Relaxed structures: La6In2Sb

The outermost plane of In on both faces of a (10-10) film of La6In2Sb was replaced by Al, Zn or Ga. The film has 9 atoms in its cell. They relaxed, at the in-plane lattice that an earlier step gave it.

A (10-10) film of La6In2Sb, about 8 Å thick (on the ordered crystal's own axes), relaxed in PBEsol (VASP):
9
Lattice="8.7086 0 0 0 4.3785 0 0 0 19.0028" pbc="T T F"
La 6.24 2.189 6.767
In 8.647 0 6.974
La 3.135 0 7.475
La 6.715 0 9.501
La 0.852 2.189 9.501
Sb 4.285 2.189 9.501
La 3.135 0 11.528
In 8.647 0 12.028
La 6.24 2.189 12.236

A (10-10) film of La6In2Sb, about 8 Å thick (on the ordered crystal's own axes), relaxed in PBEsol+SOC (our DFT code):
9
Lattice="8.7086 0 0 0 4.3785 0 0 0 19.0028" pbc="T T F"
La 6.241 2.189 6.766
In 8.646 0 6.978
La 3.135 0 7.474
La 6.715 0 9.501
La 0.853 2.189 9.501
Sb 4.285 2.189 9.501
La 3.135 0 11.528
In 8.646 0 12.025
La 6.241 2.189 12.237

A (10-10) film of La6In2Sb, about 8 Å thick (on the ordered crystal's own axes), relaxed in r2SCAN (our DFT code):
9
Lattice="8.7086 0 0 0 4.3785 0 0 0 19.0028" pbc="T T F"
La 6.262 2.189 6.562
In 8.631 0 6.89
La 3.108 0 7.423
La 6.752 0 9.501
La 0.824 2.189 9.501
Sb 4.319 2.189 9.501
La 3.108 0 11.58
In 8.631 0 12.113
La 6.262 2.189 12.441

A (10-10) film of La6In2Sb, about 8 Å thick (on the ordered crystal's own axes), with Al for the outermost In, relaxed in PBEsol (VASP):
9
Lattice="8.7086 0 0 0 4.3785 0 0 0 18.4676" pbc="T T F"
La 6.345 2.189 6.522
Al 8.616 0 6.867
La 3.088 0 7.225
La 6.726 0 9.234
La 0.804 2.189 9.234
Sb 4.269 2.189 9.234
La 3.088 0 11.243
Al 8.616 0 11.601
La 6.345 2.189 11.945

A (10-10) film of La6In2Sb, about 8 Å thick (on the ordered crystal's own axes), with Al for the outermost In, relaxed in PBEsol+SOC (our DFT code):
9
Lattice="8.7086 0 0 0 4.3785 0 0 0 18.4676" pbc="T T F"
La 6.343 2.189 6.524
Al 8.616 0 6.869
La 3.09 0 7.223
La 6.725 0 9.234
La 0.804 2.189 9.234
Sb 4.269 2.189 9.234
La 3.09 0 11.245
Al 8.616 0 11.599
La 6.343 2.189 11.944

A (10-10) film of La6In2Sb, about 8 Å thick (on the ordered crystal's own axes), with Al for the outermost In, relaxed in r2SCAN (our DFT code):
9
Lattice="8.7086 0 0 0 4.3785 0 0 0 18.4676" pbc="T T F"
La 6.393 2.189 6.343
Al 8.609 0 6.79
La 3.059 0 7.167
La 6.755 0 9.234
La 0.75 2.189 9.234
Sb 4.271 2.189 9.234
La 3.059 0 11.301
Al 8.609 0 11.678
La 6.393 2.189 12.125

A (10-10) film of La6In2Sb, about 8 Å thick (on the ordered crystal's own axes), with Zn for the outermost In, relaxed in PBEsol (VASP):
9
Lattice="8.7086 0 0 0 4.3785 0 0 0 18.4676" pbc="T T F"
La 6.325 2.189 6.578
Zn 8.642 0 6.979
La 3.098 0 7.197
La 6.712 0 9.234
La 0.81 2.189 9.234
Sb 4.247 2.189 9.234
La 3.098 0 11.27
Zn 8.642 0 11.489
La 6.325 2.189 11.889

A (10-10) film of La6In2Sb, about 8 Å thick (on the ordered crystal's own axes), with Zn for the outermost In, relaxed in PBEsol+SOC (our DFT code):
9
Lattice="8.7086 0 0 0 4.3785 0 0 0 18.4676" pbc="T T F"
La 6.324 2.189 6.58
Zn 8.642 0 6.983
La 3.099 0 7.195
La 6.711 0 9.234
La 0.81 2.189 9.234
Sb 4.246 2.189 9.234
La 3.099 0 11.272
Zn 8.642 0 11.485
La 6.324 2.189 11.887

A (10-10) film of La6In2Sb, about 8 Å thick (on the ordered crystal's own axes), with Zn for the outermost In, relaxed in r2SCAN (our DFT code):
9
Lattice="8.7086 0 0 0 4.3785 0 0 0 18.4676" pbc="T T F"
La 6.379 2.189 6.464
Zn 8.634 0 6.898
La 3.065 0 7.133
La 6.755 0 9.234
La 0.752 2.189 9.234
Sb 4.234 2.189 9.234
La 3.065 0 11.335
Zn 8.634 0 11.57
La 6.379 2.189 12.003

A (10-10) film of La6In2Sb, about 8 Å thick (on the ordered crystal's own axes), with Ga for the outermost In, relaxed in PBEsol (VASP):
9
Lattice="8.7086 0 0 0 4.3785 0 0 0 18.4676" pbc="T T F"
La 6.463 2.189 6.508
Ga 8.599 0 6.947
La 3.014 0 7.254
La 6.694 0 9.234
La 0.788 2.189 9.234
Sb 4.262 2.189 9.234
La 3.014 0 11.214
Ga 8.599 0 11.521
La 6.463 2.189 11.96

A (10-10) film of La6In2Sb, about 8 Å thick (on the ordered crystal's own axes), with Ga for the outermost In, relaxed in PBEsol+SOC (our DFT code):
9
Lattice="8.7086 0 0 0 4.3785 0 0 0 18.4676" pbc="T T F"
La 6.463 2.189 6.507
Ga 8.599 0 6.948
La 3.015 0 7.253
La 6.693 0 9.234
La 0.788 2.189 9.234
Sb 4.263 2.189 9.234
La 3.015 0 11.215
Ga 8.599 0 11.52
La 6.463 2.189 11.961

A (10-10) film of La6In2Sb, about 8 Å thick (on the ordered crystal's own axes), with Ga for the outermost In, relaxed in r2SCAN (our DFT code):
9
Lattice="8.7086 0 0 0 4.3785 0 0 0 18.4676" pbc="T T F"
La 6.555 2.189 6.294
Ga 8.591 0 6.886
La 2.978 0 7.187
La 6.686 0 9.234
La 0.732 2.189 9.234
Sb 4.23 2.189 9.234
La 2.978 0 11.281
Ga 8.591 0 11.581
La 6.555 2.189 12.173
